Relaxed structures: Mg3VN3

In Mg3VN3, one N atom in 12 (5-fold site) was replaced by C, O or S. All runs used one cell of 28 atoms, in which the atoms and the lattice relaxed.

C substituting for N (5-fold site) in Mg3VN3 (Cmcm), 1 in 12, relaxed in PBEsol (VASP):
28
Lattice="3.8496 4.9421 4.4035 -3.8496 -4.9421 4.4035 3.8525 -4.944 -4.4035" pbc="T T T"
N 3.744 -3.733 -3.303
Mg 1.736 -6.19 -1.102
N 1.535 -3.992 -1.082
Mg 3.746 -3.912 -1.094
Mg 5.586 -1.248 -1.099
V -0.058 -6.868 1.101
N 1.607 -6.246 1.101
Mg 1.627 -4.104 1.101
N 3.739 -3.807 1.101
V 3.749 -1.969 1.101
C 5.45 -1.354 1.101
Mg 0.089 -1.029 1.101
N 2.287 -0.917 1.101
Mg 5.46 0.825 1.101
Mg 2.104 1.232 1.101
Mg -1.605 -5.785 3.316
N 1.535 -3.992 3.284
Mg 3.746 -3.912 3.295
N -1.582 -3.654 3.326
V 0.069 -3 3.311
N 0.118 -1.188 3.323
Mg 2.244 -0.843 3.289
N 2.267 1.288 3.28
V 3.919 1.942 3.294
Mg 0.129 -1.021 5.504
N 2.345 -0.902 5.504
Mg 2.08 1.29 5.504
N 0.118 -1.188 7.685

O substituting for N (5-fold site) in Mg3VN3 (Cmcm), 1 in 12, spin-polarized, relaxed in PBEsol (VASP):
28
Lattice="3.8516 4.824 4.4405 -3.8516 -4.824 4.4405 3.853 -4.8251 -4.4405" pbc="T T T"
N 3.936 -3.682 -3.33
Mg 1.626 -5.723 -1.112
Mg 3.927 -3.791 -1.103
N 1.627 -3.589 -1.114
Mg 2.133 -1.215 -1.114
V 0.048 -6.705 1.11
N 1.566 -5.785 1.11
N 3.944 -3.651 1.11
Mg 1.727 -3.625 1.11
V 3.876 -1.853 1.11
N 2.215 -1.265 1.11
Mg -0.066 -1.029 1.11
O 5.512 -0.869 1.11
Mg 2.21 0.91 1.11
Mg 1.626 -5.723 3.332
N -1.576 -3.87 3.326
Mg 3.927 -3.791 3.323
N 1.627 -3.589 3.334
V -0.051 -2.959 3.329
N -0.095 -1.159 3.324
Mg 2.133 -1.215 3.334
N 2.275 0.954 3.334
V 3.801 1.865 3.331
Mg 1.735 -3.59 5.551
N 2.214 -1.266 5.551
Mg -0.087 -1.027 5.551
Mg 2.228 0.85 5.551
N -0.095 -1.159 7.777

S substituting for N (5-fold site) in Mg3VN3 (Cmcm), 1 in 12, spin-polarized, relaxed in PBEsol (VASP):
28
Lattice="4.0378 4.8329 4.5089 -4.0378 -4.8329 4.5089 3.9475 -4.7604 -4.5089" pbc="T T T"
N 4.002 -3.591 -3.382
Mg 3.959 -3.732 -1.116
N 1.617 -3.648 -1.104
Mg 1.733 -5.821 -0.973
V -0.046 -6.648 1.127
N 1.592 -5.895 1.127
Mg 1.673 -3.732 1.127
N 3.902 -3.699 1.127
V 3.763 -1.923 1.127
N 2.212 -1.111 1.127
Mg 0.164 -1.006 1.127
S 5.753 -1.023 1.127
Mg 2.274 1.087 1.127
Mg 1.733 -5.821 3.228
Mg -1.831 -5.901 3.373
N -1.671 -3.719 3.374
Mg 3.959 -3.732 3.37
N 1.617 -3.648 3.359
V -0.031 -2.948 3.382
N -0.001 -1.152 3.405
Mg 2.207 -1.068 3.39
N 2.367 1.114 3.389
V 4.007 1.884 3.381
Mg 1.777 -3.397 5.636
N 2.301 -1.165 5.636
Mg -0.023 -1.045 5.636
Mg 2.222 1.013 5.636
N -0.001 -1.152 7.867
